Relaxed structures: YNi

Films of YNi with (010) faces were cut to different thicknesses. Each has the bulk's composition, and bare surfaces. The in-plane lattice was held at the bulk's, and all atoms relaxed.

The (010) surface of YNi (Pnma), 4.1 Å film, relaxed in PBE (VASP):
8
Lattice="5.4942 0 0 0 7.1567 0 0 0 15.0621" pbc="T T F"
Y 4.808 1.306 6.488
Y 3.433 4.885 6.488
Ni 1.891 0.297 6.799
Ni 0.856 3.876 6.799
Ni 4.638 3.281 8.264
Ni 3.603 6.859 8.264
Y 2.061 2.272 8.575
Y 0.686 5.85 8.575

The (010) surface of YNi (Pnma), 6.2 Å film, relaxed in PBE (VASP):
12
Lattice="5.4942 0 0 0 7.1567 0 0 0 17.1242" pbc="T T F"
Y 4.798 1.301 6.573
Y 3.443 4.879 6.573
Ni 2.123 0.259 6.687
Ni 0.624 3.837 6.687
Y 2.007 2.29 8.562
Ni 4.644 3.295 8.562
Y 0.74 5.869 8.562
Ni 3.597 6.873 8.562
Ni 2.123 0.259 10.437
Ni 0.624 3.837 10.437
Y 4.798 1.301 10.551
Y 3.443 4.879 10.551

The (010) surface of YNi (Pnma), 8.2 Å film, relaxed in PBE (VASP):
16
Lattice="5.4942 0 0 0 7.1567 0 0 0 19.1863" pbc="T T F"
Y 4.796 1.318 6.564
Y 3.445 4.897 6.564
Ni 2.04 0.276 6.69
Ni 0.707 3.854 6.69
Ni 4.743 3.313 8.502
Ni 3.498 6.891 8.502
Y 2.022 2.292 8.592
Y 0.725 5.87 8.592
Y 4.769 1.287 10.595
Y 3.472 4.865 10.595
Ni 1.996 0.266 10.685
Ni 0.751 3.844 10.685
Ni 4.787 3.303 12.496
Ni 3.454 6.881 12.496
Y 2.049 2.26 12.622
Y 0.698 5.839 12.622

The (010) surface of YNi (Pnma), 10.3 Å film, relaxed in PBE (VASP):
20
Lattice="5.4942 0 0 0 7.1567 0 0 0 21.2484" pbc="T T F"
Y 4.799 1.31 6.566
Y 3.443 4.889 6.566
Ni 2.065 0.276 6.701
Ni 0.683 3.854 6.701
Ni 4.716 3.305 8.519
Ni 3.525 6.883 8.519
Y 2.021 2.286 8.579
Y 0.726 5.864 8.579
Ni 2.136 0.236 10.624
Y 4.789 1.272 10.624
Ni 0.611 3.814 10.624
Y 3.452 4.85 10.624
Y 2.021 2.286 12.669
Ni 4.716 3.305 12.729
Y 0.726 5.864 12.669
Ni 3.525 6.883 12.729
Ni 2.065 0.276 14.548
Ni 0.683 3.854 14.548
Y 4.799 1.31 14.683
Y 3.443 4.889 14.683
